Relaxed structures: KNiIrCl6

One point defect at a time was put into KNiIrCl6: Cl interstitial; K interstitial; H interstitial. The perfect cell has 27 atoms. Its lattice was held, and the atoms relaxed.

KNiIrCl6 (P312), spin-polarized, relaxed in r2SCAN (VASP):
{"group": "P312", "cell": {"a": 6.162, "c": 7.048}, "sites": [["Cl", "6l", 0.3639, 0.0056, 0.3115], ["Ir", "1f", "2/3", "1/3", 0.5], ["K", "1a", 0, 0, 0], ["Ni", "1d", "1/3", "2/3", 0.5]]}

A neutral Cl interstitial in KNiIrCl6 (P312), 27-atom cell, spin-polarized, relaxed in r2SCAN (VASP):
{"group": "R32", "cell": {"a": 10.674, "c": 21.144}, "sites": [["Cl", "3a", 0, 0, 0], ["Cl", "18f", 0.089, 0.2197, 0.235], ["Cl", "18f", 0.0941, 0.2139, 0.8892], ["Cl", "18f", 0.0982, 0.2174, 0.5616], ["Ir", "9e", 0, 0.3326, 0.5], ["K", "9d", 0, 0.6917, 0], ["Ni", "3b", 0, 0, 0.5], ["Ni", "6c", 0, 0, 0.1744]]}

A neutral Cl interstitial in KNiIrCl6 (P312), 27-atom cell, spin-polarized, relaxed in PBEsol (VASP):
{"group": "R32", "cell": {"a": 10.571, "c": 21.04}, "sites": [["Cl", "3b", 0, 0, 0.5], ["Cl", "18f", 0.0895, 0.219, 0.7339], ["Cl", "18f", 0.0919, 0.2119, 0.389], ["Cl", "18f", 0.098, 0.2162, 0.0608], ["Ir", "9d", 0, 0.3323, 0], ["K", "9e", 0, 0.6953, 0.5], ["Ni", "3a", 0, 0, 0], ["Ni", "6c", 0, 0, 0.326]]}

A neutral K interstitial in KNiIrCl6 (P312), 27-atom cell, spin-polarized, relaxed in r2SCAN (VASP):
{"group": "R32", "cell": {"a": 10.674, "c": 21.144}, "sites": [["Cl", "18f", 0.0897, 0.2181, 0.5641], ["Cl", "18f", 0.092, 0.2145, 0.2279], ["Cl", "18f", 0.1036, 0.2244, 0.8974], ["Ir", "9e", 0, 0.3357, 0.5], ["K", "3a", 0, 0, 0], ["K", "9d", 0, 0.6372, 0], ["Ni", "3b", 0, 0, 0.5], ["Ni", "6c", 0, 0, 0.1665]]}

A neutral K interstitial in KNiIrCl6 (P312), 27-atom cell, spin-polarized, relaxed in PBEsol (VASP):
{"group": "R32", "cell": {"a": 10.571, "c": 21.04}, "sites": [["Cl", "18f", 0.0888, 0.2166, 0.0634], ["Cl", "18f", 0.0921, 0.2131, 0.7266], ["Cl", "18f", 0.1033, 0.2239, 0.3967], ["Ir", "9d", 0, 0.3356, 0], ["K", "3b", 0, 0, 0.5], ["K", "9e", 0, 0.634, 0.5], ["Ni", "3a", 0, 0, 0], ["Ni", "6c", 0, 0, 0.3348]]}

A neutral H interstitial in KNiIrCl6 (P312), 27-atom cell, spin-polarized, relaxed in r2SCAN (VASP):
28
Lattice="-6.1624 0 -7.0481 3.0812 5.3368 -7.0481 3.0812 -5.3368 -7.0481" pbc="T T T"
Cl -2.035 3.392 -16.368
Cl -2.053 -3.489 -16.236
Cl 3.861 0.022 -16.218
Cl 0.904 -2.006 -16.083
K -0.111 0.072 -14.021
Cl -3.937 0.017 -11.895
Cl 2.252 -0.032 -11.946
Cl 1.884 -3.476 -11.825
Cl -1.086 -1.916 -11.824
Cl -1.235 1.976 -11.814
H 0.945 3.696 -11.388
Ir 3.121 1.744 -10.664
Ir -0.051 -3.552 -10.484
Ni -3.082 -1.793 -10.542
Ni 3.014 -1.809 -10.513
Ir -3.17 1.753 -10.485
Ni -0.221 3.623 -10.443
Cl 1.12 1.998 -9.443
Cl 1.044 -1.926 -9.181
Cl -2.295 0.009 -9.17
Cl 3.812 0.045 -9.18
Cl -1.972 -3.387 -9.135
K 0.084 0.277 -7.13
K 3.064 5.206 -7.031
Cl -0.738 -2.065 -5.209
Cl 2.085 -3.576 -4.774
Cl 1.924 3.373 -4.766
Cl -4.046 0.045 -4.727

A neutral H interstitial in KNiIrCl6 (P312), 27-atom cell, spin-polarized, relaxed in PBEsol (VASP):
28
Lattice="-6.1031 0 -7.0134 3.0515 5.2854 -7.0134 3.0515 -5.2854 -7.0134" pbc="T T T"
Cl -2.005 3.36 -16.299
Cl -2.049 -3.455 -16.18
Cl 3.831 0.008 -16.169
Cl 0.889 -1.99 -16.006
K -0.115 0.072 -13.952
Cl 2.232 -0.037 -11.871
Cl 1.872 -3.432 -11.758
Cl -3.898 0.008 -11.821
Cl -4.022 -3.55 -11.734
Cl -1.085 -1.895 -11.749
Cl -1.22 1.964 -11.726
H 0.937 3.67 -11.335
Ir 3.093 1.727 -10.609
Ni -3.053 -1.778 -10.488
Ni 2.984 -1.79 -10.465
Ir -0.049 -3.518 -10.438
Ir -3.146 1.734 -10.432
Ni -0.225 3.581 -10.382
Cl 1.104 1.995 -9.419
Cl 1.041 -1.904 -9.159
Cl -1.952 -3.349 -9.106
Cl -2.281 0 -9.14
Cl 3.762 0.036 -9.146
K 0.088 0.282 -7.105
K 3.033 5.165 -6.996
Cl -0.714 -2.04 -5.175
Cl -4.002 0.027 -4.686
Cl 1.899 3.347 -4.724
